Relaxed structures: BiSb3SeTe5

The amount of P in a sheet of BiSb3SeTe5 was varied, by putting it in place of one Te atom (site 1 of 5) in cells of 20 and 10 atoms. In each cell the atoms and the in-plane lattice relaxed.

P substituting for Te (site 1 of 5) in a sheet of BiSb3SeTe5, 10% P, relaxed in PBEsol (GPAW):
20
Lattice="-7.1924 4.15 0 0 -8.3 0 0 0 20.3723" pbc="T T F"
Te -5.939 -2.123 6.458
Te -5.939 2.123 6.458
Te -2.446 -4.15 6.593
Te -2.393 0 6.558
Sb -4.808 0 8.131
Sb -4.844 -4.15 8.311
Bi -1.112 -6.241 8.381
Bi -1.112 -2.058 8.381
Se -7.148 -4.15 10.166
Te -3.638 -2.048 10.207
Te -3.638 2.048 10.207
Se -7.175 0 10.278
Sb -2.359 -4.15 12.094
Sb -5.978 -1.944 12.203
Sb -5.978 1.944 12.203
Sb -2.548 0 12.272
P -4.834 0 13.567
Te -4.764 -4.15 13.801
Te -1.231 -6.182 13.9
Te -1.231 -2.118 13.9

P substituting for Te (site 1 of 5) in a sheet of BiSb3SeTe5, 20% P, relaxed in PBEsol (GPAW):
10
Lattice="0 4.0718 0 -7.0814 0 0 0 0 20.3723" pbc="T T F"
Te -5.902 2.036 6.361
Te -2.345 0 6.541
Sb -4.762 0 8.12
Bi -1.079 2.036 8.438
Te -3.62 2.036 10.19
Se -7.016 0 10.262
Sb -2.479 0 12.204
Sb -5.824 2.036 12.347
P -4.686 0 13.616
Te -1.236 2.036 13.956
